Hexagonal Ta3VC2N2 from first principles

This crystal was modelled from Ta3NbC2N2 (P-6m2; itself made from TaN by substitution) by replacing Nb by V.

The geometry is from r2SCAN (our DFT code, 500 eV cutoff) under symmetry constraints. Values from PBEsol (our DFT code) follow a separate relaxation.

Computing times, on virtual CPUs of a shared AMD EPYC server
Method | k-points | One run
r2SCAN (our DFT code) | 14×14×3 | 50 s on 1 CPU
PBEsol (our DFT code) | 14×14×3 | 23 s on 1 CPU
MN15-L (VASP) | 14×14×3 | not given
LAK (VASP) | 14×14×3 | not given
HSE06 (our DFT code) | 11×11×3 | 34 s on 4 CPUs
PBEsol+DMFT (w2dynamics) | 20×20×4 | not given
One run is the wall time to compute the 8-atom cell from scratch, at fixed geometry with those k-points, plus any analysis of its bands, orbitals and charges, which differs between methods. DMFT's k-points and times are for primitive cells, which can have fewer atoms, and one run covers its bands and all the iterations of its loop.

The formation energy's elemental references include diamond-cubic C. The resistivity is only the part that phonons cause in a perfect, ordered crystal, by the Boltzmann equation with harmonic phonons and no thermal expansion. In tests, half of 74 compounds measured 1.1 to 2 times r2SCAN's value, or 1.2 to 2.1 times PBEsol's, in part from their defects. A quarter measured more, carbides often several times as much, and a few about a third less than was computed. Spin-orbit coupling is left out, and can matter with Ta: in tests with Ta, W, Re, Ir and Pt, leaving it out put the resistivity 4 to 36% low. With a mean free path under about 3 nm a real metal's resistivity begins to saturate. That is left out, and may be why PBEsol puts titanium's and vanadium's about 25% high. Vanadium's is 60% high in r2SCAN, which makes its coupling too strong. The mean over directions is the inverse of the mean conductivity, and is near a polycrystal's value.

data_Ta3VC2N2
_symmetry_space_group_name_H-M 'P-6m2'
_symmetry_Int_Tables_number 187
_cell_length_a 2.951
_cell_length_b 2.951
_cell_length_c 11.236
_cell_angle_alpha 90
_cell_angle_beta 90
_cell_angle_gamma 120
loop_
_atom_site_label
_atom_site_fract_x
_atom_site_fract_y
_atom_site_fract_z
C1 0.6667 0.3333 0.1166
N1 0.6667 0.3333 0.3748
V1 0 0 0
Ta1 0 0 0.2418
Ta2 0 0 0.5

At 0 K, r2SCAN finds no imaginary vibration in a supercell of 400 atoms.

Formation energy (eV/atom): r2SCAN gives −0.793, PBEsol gives −0.774
Volume per atom (Å³): r2SCAN gives 10.59, PBEsol gives 10.43
Resistivity from phonons at 300 K (mean over directions), in μΩ cm: r2SCAN gives 52.2, PBEsol gives 36.3
Bulk modulus (GPa): PBEsol gives 327

It has no band gap in r2SCAN, and the states at the Fermi level are mainly Ta d and V d. It has none in HSE06 either. Dynamical mean-field theory (PBEsol+DMFT in w2dynamics; U = 5.8 eV and J = 0.64 eV on V d; a static U of 6 eV on N p) describes the paramagnet at 600 K. Such results depend on U and J, and some true Mott insulators stay metals. The paramagnet is a Fermi liquid. It has a mass enhancement of 1.1 and no large unscreened d moment.